Relaxed structures: Fe5Al8

In Fe5Al8, one Al atom in 16 (11-fold site) was replaced by Co or Ni. All runs used one cell of 26 atoms, in which the atoms and the lattice relaxed.

Co substituting for Al (11-fold site) in Fe5Al8 (I-43m), 1 in 16, spin-polarized, relaxed in r2SCAN:
26
Lattice="-4.4167 4.444 4.444 4.3797 -4.3669 4.33 4.3797 4.33 -4.3669" pbc="T T T"
Fe 1.481 1.503 -1.466
Fe 4.26 4.41 -1.232
Al 7.7 0.965 -1.009
Al 5.911 2.807 -0.28
Fe 5.526 0.076 0.072
Fe -0.018 5.645 0.095
Al 3.043 2.509 0.392
Al 7.7 -1.005 0.961
Al 0.933 0.98 0.976
Fe 1.481 -1.462 1.499
Fe -1.459 1.491 1.488
Al 1.731 4.594 1.456
Co 4.981 1.808 1.804
Al -1.82 3.944 1.843
Al 3.043 0.395 2.505
Al -0.278 5.888 2.687
Al 5.911 -0.276 2.803
Al 0.312 2.806 2.802
Fe 2.775 2.965 2.961
Al 5.077 3.524 3.52
Al -1.82 1.847 3.94
Fe 4.26 -1.229 4.406
Fe -1.356 4.39 4.386
Al 1.731 1.46 4.59
Fe -0.018 0.099 5.642
Al -0.278 2.691 5.884

Co substituting for Al (11-fold site) in Fe5Al8 (I-43m), 1 in 16, spin-polarized, relaxed in PBEsol:
26
Lattice="-4.3893 4.4142 4.4142 4.3464 -4.3256 4.2827 4.3464 4.2827 -4.3256" pbc="T T T"
Fe 1.468 1.505 -1.453
Fe 4.232 4.38 -1.2
Al 7.653 0.958 -0.991
Al 2.506 6.133 -0.461
Al 5.849 2.741 -0.277
Fe 5.49 0.081 0.077
Fe -0.016 5.596 0.095
Al 3.025 2.482 0.388
Al 7.653 -0.987 0.954
Al 0.931 0.972 0.968
Al 1.735 4.573 1.443
Fe 1.468 -1.449 1.502
Fe -1.421 1.462 1.458
Co 4.9 1.842 1.838
Al 3.025 0.392 2.478
Al 5.849 -0.273 2.737
Al -0.305 5.815 2.651
Al 0.322 2.79 2.786
Fe 2.764 2.941 2.937
Al 5.035 3.514 3.51
Fe -1.351 4.337 4.333
Fe 4.232 -1.196 4.376
Al 1.735 1.447 4.569
Fe -0.016 0.099 5.592
Al -0.305 2.655 5.811
Al 2.506 -0.457 6.129

Ni substituting for Al (11-fold site) in Fe5Al8 (I-43m), 1 in 16, spin-polarized, relaxed in r2SCAN:
26
Lattice="-4.4469 4.4657 4.4657 4.4055 -4.3239 4.2825 4.4055 4.2825 -4.3239" pbc="T T T"
Fe 1.5 1.504 -1.468
Fe 4.266 4.401 -1.176
Al 7.749 0.994 -1.007
Al 5.918 2.772 -0.208
Fe 5.656 0.026 0.026
Fe -0.034 5.636 0.155
Al 3.078 2.499 0.404
Al 7.749 -1.007 0.994
Al 0.954 0.993 0.993
Fe 1.5 -1.468 1.504
Fe -1.392 1.483 1.483
Al 1.753 4.582 1.47
Ni 4.967 1.874 1.874
Al -1.85 3.912 1.891
Al 3.078 0.404 2.499
Al -0.269 5.83 2.737
Al 5.918 -0.208 2.772
Al 0.319 2.814 2.814
Fe 2.807 2.983 2.983
Al 5.089 3.556 3.556
Al -1.85 1.891 3.912
Fe 4.266 -1.176 4.401
Fe -1.442 4.394 4.394
Al 1.753 1.47 4.582
Fe -0.034 0.155 5.636
Al -0.269 2.737 5.83

Ni substituting for Al (11-fold site) in Fe5Al8 (I-43m), 1 in 16, spin-polarized, relaxed in PBEsol:
26
Lattice="-4.3919 4.4202 4.4202 4.3521 -4.3102 4.2703 4.3521 4.2703 -4.3102" pbc="T T T"
Fe 1.476 1.502 -1.442
Fe 4.257 4.358 -1.185
Al 7.677 0.963 -0.981
Al 2.54 6.108 -0.419
Al 5.849 2.709 -0.238
Fe 5.54 0.033 0.033
Fe -0.04 5.585 0.146
Al 3.014 2.501 0.401
Al 7.677 -0.981 0.963
Al 0.94 0.965 0.965
Fe 1.476 -1.442 1.502
Fe -1.409 1.462 1.462
Al 1.723 4.581 1.483
Ni 4.877 1.857 1.857
Al 3.014 0.401 2.501
Al 5.849 -0.238 2.709
Al -0.297 5.825 2.689
Al 0.323 2.777 2.777
Fe 2.774 2.947 2.947
Al 5.059 3.512 3.512
Fe -1.348 4.346 4.346
Fe 4.257 -1.185 4.358
Al 1.723 1.483 4.581
Fe -0.04 0.146 5.585
Al -0.297 2.689 5.825
Al 2.54 -0.419 6.108
